SrCaCo4O4 (I422)

SrCaCo4O4 was derived from SrCo2N2 (I4/mcm) by replacing 50% of the Sr by Ca in an ordered pattern, then replacing N by O.

How was it computed?
r2SCAN: meta-GGA DFT (our DFT code), gave the structure
PBEsol: plane-wave DFT (our DFT code), relaxed for itself
r2SCAN+rVV10: meta-GGA DFT (our DFT code), relaxed for itself

Computing times, on virtual CPUs of a shared Intel Xeon server
Method | k-points | One run
r2SCAN (our DFT code) | 7×7×7 | 2.5 min on 2 CPUs
r2SCAN (VASP) | 7×7×7 | not given
PBEsol (our DFT code) | 7×7×7 | 2 min on 1 CPU
r2SCAN+rVV10 (our DFT code) | 7×7×7 | 1.8 min on 2 CPUs
One run is the wall time to compute the 10-atom cell from scratch, at fixed geometry with those k-points, plus any analysis of its bands, orbitals and charges, which differs between methods.

A machine-learned potential finds that this structure, once disturbed, distorts and gains at least 342 meV per atom. r2SCAN tends to overstate a metal's moments. The density of states is a broadened average over interpolated bands, and can be 20% or more from the value at the Fermi level itself. The spins were started parallel, and another order may lie lower.

Where are the atoms?
{"space_group": "I422 (No. 97)", "abc_angstrom": [6.354, 6.354, 7.698], "angles": [90, 90, 90], "sites": [["O", "8j", 0.1505, 0.3495, 0.25], ["Co", "8j", 0.3482, 0.1518, 0.25], ["Ca", "2b", 0, 0, 0.5], ["Sr", "2a", 0, 0, 0]]}

What does the calculation predict?
Formation energy (eV/atom): r2SCAN gives −0.871, r2SCAN+rVV10 gives −0.880
Spin moment per atom (μB): r2SCAN gives 0.81, PBEsol gives 0.41, r2SCAN+rVV10 gives 0.81
Volume per atom (Å³): r2SCAN gives 15.54, r2SCAN+rVV10 gives 15.21
Density of states at E_F (states/eV per atom): r2SCAN gives 0.52, PBEsol gives 0.32, r2SCAN+rVV10 gives 0.51

It has no band gap in r2SCAN, and the states at the Fermi level are mainly Co d. The hybrid HSE06 in our DFT code has no result, as its electronic state failed the program's own checks. The hybrid HSE06 in the program VASP has no result, as it failed a test of convergence.